Relaxed structures: MgCdZnTe3

One point defect at a time was put into MgCdZnTe3: Zn-on-Cd antisite; Cd-on-Te antisite (next to 3 Mg and 1 Zn); Cd interstitial. The perfect cell has 24 atoms. Its lattice was held, and the atoms relaxed.

MgCdZnTe3 (P3m1), relaxed in r2SCAN:
{"group": "P3m1", "cell": {"a": 4.5, "c": 11.114}, "sites": [["Cd", "1a", 0, 0, 0.8254], ["Mg", "1c", "2/3", "1/3", 0.1728], ["Te", "1a", 0, 0, 0.5711], ["Te", "1b", "1/3", "2/3", 0.2601], ["Te", "1c", "2/3", "1/3", 0.9217], ["Zn", "1b", "1/3", "2/3", 0.499]]}

MgCdZnTe3 (P3m1), relaxed in r2SCAN+D4:
{"group": "P3m1", "cell": {"a": 4.48, "c": 11.073}, "sites": [["Cd", "1b", "1/3", "2/3", 0.8251], ["Mg", "1c", "2/3", "1/3", 0.1728], ["Te", "1a", 0, 0, 0.2601], ["Te", "1b", "1/3", "2/3", 0.571], ["Te", "1c", "2/3", "1/3", 0.9219], ["Zn", "1a", 0, 0, 0.4991]]}

A neutral Zn-on-Cd antisite in MgCdZnTe3 (P3m1), 24-atom cell, relaxed in r2SCAN:
{"group": "P3m1", "cell": {"a": 9.0, "c": 11.114}, "sites": [["Cd", "3d", 0.3327, 0.1663, 0.8263], ["Mg", "1c", "2/3", "1/3", 0.1771], ["Mg", "3d", 0.1681, 0.3361, 0.1688], ["Te", "1a", 0, 0, 0.254], ["Te", "1b", "1/3", "2/3", 0.5846], ["Te", "1c", "2/3", "1/3", 0.9244], ["Te", "3d", 0.0023, 0.5012, 0.2623], ["Te", "3d", 0.1741, 0.3483, 0.9152], ["Te", "3d", 0.3324, 0.1662, 0.571], ["Zn", "1a", 0, 0, 0.4953], ["Zn", "1b", "1/3", "2/3", 0.8264], ["Zn", "3d", 0.0028, 0.5014, 0.5024]]}

A neutral Zn-on-Cd antisite in MgCdZnTe3 (P3m1), 24-atom cell, relaxed in PBE:
{"group": "P3m1", "cell": {"a": 9.087, "c": 11.2}, "sites": [["Cd", "3d", 0.5003, 0.0007, 0.8271], ["Mg", "1b", "1/3", "2/3", 0.1768], ["Mg", "3d", 0.3306, 0.1653, 0.1689], ["Te", "1a", 0, 0, 0.5844], ["Te", "1b", "1/3", "2/3", 0.9242], ["Te", "1c", "2/3", "1/3", 0.2535], ["Te", "3d", 0.1656, 0.3312, 0.2614], ["Te", "3d", 0.3187, 0.1594, 0.9155], ["Te", "3d", 0.5004, 0.0009, 0.5714], ["Zn", "1a", 0, 0, 0.8268], ["Zn", "1c", "2/3", "1/3", 0.4953], ["Zn", "3d", 0.1654, 0.3307, 0.5021]]}

A neutral Zn-on-Cd antisite in MgCdZnTe3 (P3m1), 24-atom cell, relaxed in r2SCAN+D4:
{"group": "P3m1", "cell": {"a": 8.961, "c": 11.073}, "sites": [["Cd", "3d", 0.5004, 0.0008, 0.8262], ["Mg", "1b", "1/3", "2/3", 0.1771], ["Mg", "3d", 0.3305, 0.1653, 0.1686], ["Te", "1a", 0, 0, 0.5846], ["Te", "1b", "1/3", "2/3", 0.9246], ["Te", "1c", "2/3", "1/3", 0.254], ["Te", "3d", 0.1655, 0.331, 0.2625], ["Te", "3d", 0.3183, 0.1592, 0.9153], ["Te", "3d", 0.5005, 0.0009, 0.5709], ["Zn", "1a", 0, 0, 0.8262], ["Zn", "1c", "2/3", "1/3", 0.4953], ["Zn", "3d", 0.1652, 0.3304, 0.5026]]}

A neutral Cd-on-Te antisite (next to 3 Mg and 1 Zn) in MgCdZnTe3 (P3m1), 24-atom cell, relaxed in r2SCAN:
{"group": "P3m1", "cell": {"a": 9.0, "c": 11.114}, "sites": [["Cd", "1a", 0, 0, 0.2827], ["Cd", "1b", "1/3", "2/3", 0.817], ["Cd", "3d", 0.3412, 0.1706, 0.8263], ["Mg", "1c", "2/3", "1/3", 0.1795], ["Mg", "3d", 0.1689, 0.3379, 0.1605], ["Te", "1b", "1/3", "2/3", 0.5653], ["Te", "1c", "2/3", "1/3", 0.9316], ["Te", "3d", 0.0026, 0.5013, 0.2607], ["Te", "3d", 0.1672, 0.3345, 0.9142], ["Te", "3d", 0.3391, 0.1696, 0.5746], ["Zn", "1a", 0, 0, 0.5088], ["Zn", "3d", 0.5012, 0.0024, 0.5022]]}

A neutral Cd-on-Te antisite (next to 3 Mg and 1 Zn) in MgCdZnTe3 (P3m1), 24-atom cell, relaxed in PBE:
{"group": "P3m1", "cell": {"a": 9.087, "c": 11.2}, "sites": [["Cd", "1a", 0, 0, 0.2791], ["Cd", "1b", "1/3", "2/3", 0.82], ["Cd", "3d", 0.3377, 0.1688, 0.8262], ["Mg", "1c", "2/3", "1/3", 0.1745], ["Mg", "3d", 0.1703, 0.3407, 0.1645], ["Te", "1b", "1/3", "2/3", 0.5667], ["Te", "1c", "2/3", "1/3", 0.926], ["Te", "3d", 0.0004, 0.5002, 0.2594], ["Te", "3d", 0.167, 0.3339, 0.917], ["Te", "3d", 0.3385, 0.1693, 0.5727], ["Zn", "1a", 0, 0, 0.5122], ["Zn", "3d", 0.5003, 0.0007, 0.5008]]}

A neutral Cd-on-Te antisite (next to 3 Mg and 1 Zn) in MgCdZnTe3 (P3m1), 24-atom cell, relaxed in r2SCAN+D4:
{"group": "P3m1", "cell": {"a": 8.961, "c": 11.073}, "sites": [["Cd", "1a", 0, 0, 0.2835], ["Cd", "1b", "1/3", "2/3", 0.8172], ["Cd", "3d", 0.3413, 0.1707, 0.826], ["Mg", "1c", "2/3", "1/3", 0.1799], ["Mg", "3d", 0.168, 0.336, 0.1608], ["Te", "1b", "1/3", "2/3", 0.5653], ["Te", "1c", "2/3", "1/3", 0.9318], ["Te", "3d", 0.0029, 0.5015, 0.2604], ["Te", "3d", 0.1671, 0.3342, 0.9144], ["Te", "3d", 0.339, 0.1695, 0.5742], ["Zn", "1a", 0, 0, 0.5097], ["Zn", "3d", 0.501, 0.002, 0.5018]]}

A neutral Cd interstitial in MgCdZnTe3 (P3m1), 24-atom cell, relaxed in r2SCAN:
{"group": "P3m1", "cell": {"a": 9.0, "c": 11.114}, "sites": [["Cd", "1a", 0, 0, 0.7339], ["Cd", "1b", "1/3", "2/3", 0.8144], ["Cd", "3d", 0.3445, 0.1723, 0.8196], ["Mg", "1c", "2/3", "1/3", 0.1754], ["Mg", "3d", 0.1664, 0.3328, 0.1681], ["Te", "1a", 0, 0, 0.256], ["Te", "1b", "1/3", "2/3", 0.5611], ["Te", "1c", "2/3", "1/3", 0.9241], ["Te", "3d", 0.0023, 0.5011, 0.2509], ["Te", "3d", 0.17, 0.3401, 0.9195], ["Te", "3d", 0.3478, 0.1739, 0.5586], ["Zn", "1a", 0, 0, 0.4944], ["Zn", "3d", 0.5005, 0.001, 0.4874]]}

A neutral Cd interstitial in MgCdZnTe3 (P3m1), 24-atom cell, relaxed in PBE:
{"group": "P3m1", "cell": {"a": 9.087, "c": 11.2}, "sites": [["Cd", "1a", 0, 0, 0.7318], ["Cd", "1b", "1/3", "2/3", 0.8149], ["Cd", "3d", 0.3433, 0.1717, 0.8215], ["Mg", "1c", "2/3", "1/3", 0.1748], ["Mg", "3d", 0.1672, 0.3344, 0.1681], ["Te", "1a", 0, 0, 0.2526], ["Te", "1b", "1/3", "2/3", 0.5614], ["Te", "1c", "2/3", "1/3", 0.9231], ["Te", "3d", 0.0017, 0.5008, 0.2507], ["Te", "3d", 0.1702, 0.3405, 0.9197], ["Te", "3d", 0.3461, 0.1731, 0.5593], ["Zn", "1a", 0, 0, 0.49], ["Zn", "3d", 0.5006, 0.0013, 0.4882]]}

A neutral Cd interstitial in MgCdZnTe3 (P3m1), 24-atom cell, relaxed in r2SCAN+D4:
{"group": "P3m1", "cell": {"a": 8.961, "c": 11.073}, "sites": [["Cd", "1a", 0, 0, 0.7349], ["Cd", "1b", "1/3", "2/3", 0.8143], ["Cd", "3d", 0.3459, 0.1729, 0.8189], ["Mg", "1c", "2/3", "1/3", 0.1766], ["Mg", "3d", 0.1661, 0.3321, 0.1678], ["Te", "1a", 0, 0, 0.2567], ["Te", "1b", "1/3", "2/3", 0.5612], ["Te", "1c", "2/3", "1/3", 0.9255], ["Te", "3d", 0.0028, 0.5014, 0.2506], ["Te", "3d", 0.1699, 0.3397, 0.9194], ["Te", "3d", 0.3481, 0.174, 0.5583], ["Zn", "1a", 0, 0, 0.4956], ["Zn", "3d", 0.5003, 0.0005, 0.4872]]}
